Relaxed structures: Nb2S3Se

In Nb2S3Se, every S atom was replaced by O or Te. Each began in the structure of Nb2S3Se, and the atoms and the lattice relaxed within its symmetry.

Nb2Te3Se (P3m1), relaxed in PBE+D3(BJ) (GPAW):
{"group": "P3m1", "cell": {"a": 3.578, "c": 12.842}, "sites": [["Nb", "1a", 0, 0, 0.2623], ["Nb", "1a", 0, 0, 0.7455], ["Se", "1b", "1/3", "2/3", 0.3856], ["Te", "1b", "1/3", "2/3", 0.117], ["Te", "1c", "2/3", "1/3", 0.6006], ["Te", "1c", "2/3", "1/3", 0.889]]}
